Relaxed structures: Fe3Ni

A uniaxial stress strained Fe3Ni along [001]. Positive strain is tensile. The atoms and the rest of the lattice relaxed, so that the only stress is the imposed one.

Fe3Ni (Pm-3m), -1% uniaxial strain along [001], spin-polarized, relaxed in PBEsol (VASP):
{"group": "P4/mmm", "cell": {"a": 3.493, "c": 3.445}, "sites": [["Fe", "1c", 0.5, 0.5, 0], ["Fe", "2e", 0, 0.5, 0.5], ["Ni", "1a", 0, 0, 0]]}

Fe3Ni (Pm-3m), -0.5% uniaxial strain along [001], spin-polarized, relaxed in PBEsol (VASP):
{"group": "P4/mmm", "cell": {"a": 3.486, "c": 3.462}, "sites": [["Fe", "1c", 0.5, 0.5, 0], ["Fe", "2e", 0, 0.5, 0.5], ["Ni", "1a", 0, 0, 0]]}

Fe3Ni (Pm-3m), +0.5% uniaxial strain along [001], spin-polarized, relaxed in PBEsol (VASP):
{"group": "P4/mmm", "cell": {"a": 3.473, "c": 3.497}, "sites": [["Fe", "1c", 0.5, 0.5, 0], ["Fe", "2e", 0, 0.5, 0.5], ["Ni", "1a", 0, 0, 0]]}

Fe3Ni (Pm-3m), +1% uniaxial strain along [001], spin-polarized, relaxed in PBEsol (VASP):
{"group": "P4/mmm", "cell": {"a": 3.467, "c": 3.514}, "sites": [["Fe", "1c", 0.5, 0.5, 0], ["Fe", "2e", 0, 0.5, 0.5], ["Ni", "1a", 0, 0, 0]]}

Fe3Ni (Pm-3m), +1% uniaxial strain along [001], other dimensions held, spin-polarized, relaxed in PBEsol (VASP):
{"group": "P4/mmm", "cell": {"a": 3.48, "c": 3.514}, "sites": [["Fe", "1c", 0.5, 0.5, 0], ["Fe", "2e", 0, 0.5, 0.5], ["Ni", "1a", 0, 0, 0]]}
